Ir2SnPb3 (Pn-3m)

Ir2SnPb3 was derived from IrSn2 (Fm-3m) by replacing 75% of the Sn by Pb in an ordered pattern.

Method
Structure relaxed by r2SCAN in a DFT program. Relaxed separately: the hybrid HSE06, PBEsol and the machine-learned potential PET-MAD-S 1.6.

Computing times, on virtual CPUs of a shared AMD EPYC server
Method | k-points | One run
r2SCAN | 5×5×5 | 62 s on 1 CPU
PBEsol | 5×5×5 | 27 s on 1 CPU
HSE06 | 5×5×5 | 34 s on 8 CPUs
PET-MAD-S 1.6 | n/a | 1.1 s on 1 CPU
One run is the wall time to compute the 12-atom cell from scratch, at fixed geometry with those k-points, plus any analysis of its bands, orbitals and charges, which differs between methods.

Structure
The crystal is cubic (Pn-3m). Its primitive cell in fractional coordinates:
a, b, c = 6.572, 6.572, 6.572 Å; α, β, γ = 90°, 90°, 90°
Pb 0.25 0.25 0.25
Pb 0.25 0.75 0.75
Pb 0.75 0.75 0.25
Pb 0.75 0.75 0.75
Pb 0.75 0.25 0.25
Pb 0.25 0.25 0.75
Sn 0.75 0.25 0.75
Sn 0.25 0.75 0.25
Ir 0 0 0
Ir 0 0.5 0.5
Ir 0.5 0 0.5
Ir 0.5 0.5 0

Properties
Property | r2SCAN | HSE06 | PBEsol | PET-MAD-S 1.6
Formation energy (eV/atom) | 0.017 | −0.015 | 0.074 | −0.008
Volume per atom (Å³) | 23.65 | 23.34 | 23.27 | 23.77
Bulk modulus (GPa) | n/a | 107 | 107 | 93
Shear modulus (GPa) | n/a | 29 | 29 | 29
Debye temperature from elasticity (K) | n/a | 174 | 174 | 172

It has no band gap in r2SCAN. It has none in HSE06 either.

Stability
At 0 K, r2SCAN finds no imaginary vibration at the zone centre. Its r2SCAN energy of mixing from IrSn2 and IrPb2 in the Fm-3m structure is +26 meV/atom.